Crystal record: Rb2Sb2STe2Se (P1)

This crystal was built from Rb2Sb2SSe3 (P1) by replacing 66.7% of the Se by Te in an ordered pattern.

We optimised the atoms and lattice with plane-wave r2SCAN in our DFT code. We then ran the hybrid HSE06 (VASP) and TASK (GPAW) on the result. For comparison we relaxed it with PBEsol (our DFT code).

Computing times, on virtual CPUs of a shared AMD EPYC server
Method | k-points | One run
r2SCAN (our DFT code) | 4×4×4 | 2.7 min on 1 CPU
PBEsol (our DFT code) | 4×4×4 | 90 s on 1 CPU
r2SCAN+D3(BJ) (VASP) | 4×4×4 | not given
TASK (GPAW) | 4×4×4 | not given
DD-PBE0 (our DFT code) | 2×2×2 | 66 s on 1 CPU
HSE06 (VASP) | 2×2×2 | not given
One run is the wall time to compute the 8-atom cell from scratch, at fixed geometry with those k-points, plus any analysis of its bands, orbitals and charges, which differs between methods. One run of DD-PBE0 (our DFT code) leaves out the run for its permittivity.

An atom moved by 0.8 Å as the cell relaxed, so its bonds may not be those that it was built with. Spin-orbit coupling is left out of the properties listed below, though the crystal holds Sb and Te. The formation energy's elemental references include the S8 molecule. TASK is a meta-GGA for band gaps, whose exchange depends strongly on the kinetic energy density, with LDA correlation.

The crystal is triclinic (P1). Its primitive cell in POSCAR format:
Rb2Sb2STe2Se
1.0
6.7695 -0.243 0.3053
-0.9222 6.9511 0.0854
-1.9888 -2.5587 6.6412
S Te Se Rb Sb
1 2 1 2 2
Direct
0.5301 0.0943 0.053
0.3263 0.1822 0.5294
0.7926 0.6482 0.4276
0.9103 0.4556 0.8889
0.0032 0.0143 0.0104
0.3487 0.7117 0.6194
0.5659 0.413 0.9892
0.7245 0.2641 0.48

At 0 K, r2SCAN finds a vibration that is very soft or unstable.

Property | Method and value
Band gap (eV) | r2SCAN gives 1.46, HSE06 gives 1.85, PBEsol gives 1.11, TASK gives 2.00
Formation energy (eV/atom) | r2SCAN gives −0.710, PBEsol gives −0.563
Volume per atom (Å³) | r2SCAN gives 39.68, PBEsol gives 37.18
Bulk modulus (GPa) | PBEsol gives 12
Harmonic-mean electron mass (m_e) | r2SCAN gives 0.544, PBEsol gives 0.599, TASK gives 0.586
Mean electronic permittivity | r2SCAN gives 6.04

In r2SCAN the gap is indirect; the conduction edge is mainly Sb p and Te p.